Computed properties of Zr4Ga3Si5 (Cm)

This crystal was derived from ScSi2 (Cmcm) by replacing 37.5% of the Si by Ga in an ordered pattern, then replacing Sc by Zr.

Method
Structure relaxed by r2SCAN in a DFT program. Relaxed separately: the hybrid HSE06, PBEsol and the machine-learned potential PET-OMat-S.

Computing times, on virtual CPUs of a shared AMD EPYC server
Method | k-points | One run
r2SCAN | 6×6×4 | 89 s on 1 CPU
PBEsol | 6×6×4 | 63 s on 1 CPU
r2SCAN+SOC | 6×6×4 | 2.2 min on 2 CPUs
HSE06 | 6×6×4 | 2 min on 4 CPUs
PET-OMat-S | n/a | under 1 s on 1 CPU
One run is the wall time to compute the 12-atom cell from scratch, at fixed geometry with those k-points, plus any analysis of its bands, orbitals and charges, which differs between methods.

HSE06 tends to make a metal's bands too wide and its moments too large, so a GGA is often nearer to measurement. The density of states is a broadened average over interpolated bands, and can be 20% or more from the value at the Fermi level itself.

Structure
data_Zr4Ga3Si5
_symmetry_space_group_name_H-M 'Cm'
_symmetry_Int_Tables_number 8
_cell_length_a 7.527
_cell_length_b 7.516
_cell_length_c 7.589
_cell_angle_alpha 90
_cell_angle_beta 104.39
_cell_angle_gamma 90
loop_
_atom_site_label
_atom_site_fract_x
_atom_site_fract_y
_atom_site_fract_z
Ga1 0.3409 0 0.888
Ga2 0.8529 0 0.8842
Si1 0.4006 0.2526 0.1034
Ga3 0.0022 0 0.5063
Si2 0.5001 0 0.5034
Si3 0.2502 0.2499 0.501
Zr1 0.1821 0 0.2092
Zr2 0.6722 0 0.2091
Zr3 0.074 0.2575 0.7956

Stability
At 0 K, r2SCAN finds no imaginary vibration at the zone centre.

Properties
Property | r2SCAN | HSE06 | PBEsol | PET-OMat-S
Formation energy (eV/atom) | −0.611 | −0.640 | −0.674 | −0.573
Volume per atom (Å³) | 17.33 | 17.19 | 16.88 | 17.48
Bulk modulus (GPa) | n/a | n/a | 127 | 107
Density of states within 0.4 eV of E_F (states/eV per atom) | 0.34 | 0.29 | 0.36 | n/a
Shear modulus (GPa) | n/a | n/a | 91 | 74
Debye temperature from elasticity (K) | n/a | n/a | 506 | 460
Highest phonon at Γ (cm⁻¹) | 374 | n/a | 372 | 343

It has no band gap in r2SCAN, and the states at the Fermi level are mainly Zr d. It has none in HSE06 either.